Crystal record: Ba4SnSiSe8 (Pm)

This crystal was built from Ba2SiS4 (P21/m) by replacing 50% of the Si by Sn in an ordered pattern, then replacing S by Se.

The geometry is from r2SCAN (our DFT code, 500 eV cutoff) under symmetry constraints. Single-point runs followed with the hybrid HSE06 (VASP). Values from PBEsol (our DFT code) follow a separate relaxation.

Computing times, on virtual CPUs of a shared AMD EPYC server
Method | k-points | One run
r2SCAN (our DFT code) | 4×4×3 | 1.8 min on 2 CPUs
PBEsol (our DFT code) | 4×4×3 | 2 min on 1 CPU
r2SCAN+rVV10 (our DFT code) | 4×4×3 | 73 s on 2 CPUs
mTASK (VASP) | 4×4×3 | not given
HISS (our DFT code) | 3×2×2 | 2 min on 2 CPUs
HSE06 (VASP) | 3×2×2 | not given
One run is the wall time to compute the 14-atom cell from scratch, at fixed geometry with those k-points, plus any analysis of its bands, orbitals and charges, which differs between methods.

Property | r2SCAN | HSE06 | PBEsol
Band gap (eV) | 2.04 | 2.55 | 1.40
Formation energy (eV/atom) | −1.650 | n/a | −1.416
Volume per atom (Å³) | 32.28 | n/a | 30.60
Bulk modulus (GPa) | n/a | n/a | 29
Harmonic-mean electron mass (m_e) | 0.485 | n/a | n/a

In r2SCAN the gap is direct; the valence edge is mainly Se p; the conduction edge is mainly Se p and Sn s. Local-orbital PBEsol in the program CP2K disagrees on the harmonic-mean electron mass, giving 0.347 m_e.

At 0 K, r2SCAN finds a vibration that is very soft or unstable.

data_Ba4SnSiSe8
_symmetry_space_group_name_H-M 'Pm'
_symmetry_Int_Tables_number 6
_cell_length_a 7.212
_cell_length_b 7.208
_cell_length_c 9.172
_cell_angle_alpha 90
_cell_angle_beta 108.6
_cell_angle_gamma 90
loop_
_atom_site_label
_atom_site_fract_x
_atom_site_fract_y
_atom_site_fract_z
Sn1 0.782 0 0.2044
Si1 0.2148 0.5 0.7938
Se1 0.5743 0 0.3784
Se2 0.4051 0.5 0.6375
Se3 0.6122 0 0.9191
Se4 0.3768 0.5 0.0521
Se5 0.0067 0.2529 0.7362
Se6 0.0138 0.2683 0.2704
Ba1 0.2184 0 0.0475
Ba2 0.7815 0.5 0.949
Ba3 0.2691 0 0.5727
Ba4 0.7247 0.5 0.4321